Li2HgGeS3Se (Cm)

This crystal was modelled from Cu2HgGeS3Se (Cm) by replacing Cu by Li.

We optimised the atoms and lattice with plane-wave PBEsol in GPAW, keeping the symmetry. For comparison we relaxed it with the hybrid HSE06 (VASP), the machine-learned potential PET-OMAD-S and r2SCAN (GPAW).

Computing times, on virtual CPUs of a shared Intel Xeon server
Method | k-points | One run
PBEsol (GPAW) | 5×5×5 | 89 s on 2 CPUs
r2SCAN (GPAW) | 5×5×5 | 3.1 min on 2 CPUs
OFR2 (VASP) | 5×5×5 | not given
HSE06 (VASP) | 3×3×3 | not given
PET-OMAD-S | n/a | under 1 s on 1 CPU
One run is the wall time to compute the 8-atom cell from scratch, at fixed geometry with those k-points, plus any analysis of its bands, orbitals and charges, which differs between methods. Semilocal runs correct the energies, forces and stresses of HSE06 (VASP) for a coarse k-mesh, and a single run's time leaves them out.

Spin-orbit coupling is left out of the properties listed below, though the crystal holds Hg. The formation energy's elemental references include the S8 molecule. The HSE06 k-mesh is coarse, which can put its gap about 0.1 eV off.

The crystal is monoclinic (Cm). Its primitive cell in extended XYZ format, in Å:
8
Lattice="3.9786 -3.9318 -0.0047 3.9786 3.9318 -0.0047 -3.9237 0 5.5996" pbc="T T T"
S 4.177 0 4.065
S 2 2.173 1.321
S 2 -2.173 1.321
Li 0.072 -2.081 5.59
Li 0.072 2.081 5.59
Ge 5.94 0 2.7
Se -0.185 0 4.206
Hg 1.999 0 2.714

Li has 3 S at 2.40 to 2.41 and 1 Se at 2.51 Å; Hg has 3 S at 2.56 to 2.58 and 1 Se at 2.65 Å; Ge has 3 S at 2.23 to 2.24 and 1 Se at 2.37 Å.

At 0 K, PBEsol finds no imaginary vibration at the zone centre.

Property | PBEsol | HSE06 | PET-OMAD-S | r2SCAN
Band gap (eV) | 1.43 | 2.51 | n/a | 1.85
Formation energy (eV/atom) | −0.730 | −0.802 | −0.727 | −0.845
Volume per atom (Å³) | 21.88 | 22.05 | 21.59 | 22.23
Bulk modulus (GPa) | 41 | n/a | 40 | n/a
Harmonic-mean electron mass (m_e) | 0.191 | 0.216 | n/a | 0.214
Shear modulus (GPa) | 16 | n/a | 16 | n/a
Debye temperature from elasticity (K) | 227 | n/a | 228 | n/a

In PBEsol the gap is nearly direct; the valence edge is mainly S p and Se p.